Relaxed structures: HfMn2Al5

In HfMn2Al5, every Hf atom was replaced by Zr, La or Lu. Each began in the structure of HfMn2Al5, and the atoms and the lattice relaxed within its symmetry.

HfMn2Al5 (I4/mmm), spin-polarized, relaxed in r2SCAN (VASP):
{"group": "I4/mmm", "cell": {"a": 3.95, "c": 15.558}, "sites": [["Al", "2b", 0, 0, 0.5], ["Al", "8g", 0, 0.5, 0.1375], ["Hf", "2a", 0, 0, 0], ["Mn", "4e", 0, 0, 0.2435]]}

ZrMn2Al5 (I4/mmm), spin-polarized, relaxed in PBEsol (VASP):
{"group": "I4/mmm", "cell": {"a": 3.933, "c": 15.345}, "sites": [["Al", "2b", 0, 0, 0.5], ["Al", "8g", 0, 0.5, 0.142], ["Mn", "4e", 0, 0, 0.2441], ["Zr", "2a", 0, 0, 0]]}

LaMn2Al5 (I4/mmm), spin-polarized, unstable to distortion according to a learned potential, relaxed in PBEsol (VASP):
{"group": "I4/mmm", "cell": {"a": 4.123, "c": 15.881}, "sites": [["Al", "2b", 0, 0, 0.5], ["Al", "8g", 0, 0.5, 0.1499], ["La", "2a", 0, 0, 0], ["Mn", "4e", 0, 0, 0.2439]]}

LuMn2Al5 (I4/mmm), spin-polarized, relaxed in PBEsol (VASP):
{"group": "I4/mmm", "cell": {"a": 3.968, "c": 15.571}, "sites": [["Al", "2b", 0, 0, 0.5], ["Al", "8g", 0, 0.5, 0.1437], ["Lu", "2a", 0, 0, 0], ["Mn", "4e", 0, 0, 0.2437]]}

LaMn2Al5 (I4/mmm), held on the lattice of HfMn2Al5, spin-polarized, relaxed in r2SCAN (VASP):
{"group": "I4/mmm", "cell": {"a": 3.95, "c": 15.558}, "sites": [["Al", "2b", 0, 0, 0.5], ["Al", "8g", 0, 0.5, 0.1452], ["La", "2a", 0, 0, 0], ["Mn", "4e", 0, 0, 0.2439]]}

LaMn2Al5 (I4/mmm), held on the lattice of HfMn2Al5, spin-polarized, relaxed in PBEsol (VASP):
{"group": "I4/mmm", "cell": {"a": 3.921, "c": 15.292}, "sites": [["Al", "2b", 0, 0, 0.5], ["Al", "8g", 0, 0.5, 0.1477], ["La", "2a", 0, 0, 0], ["Mn", "4e", 0, 0, 0.2445]]}
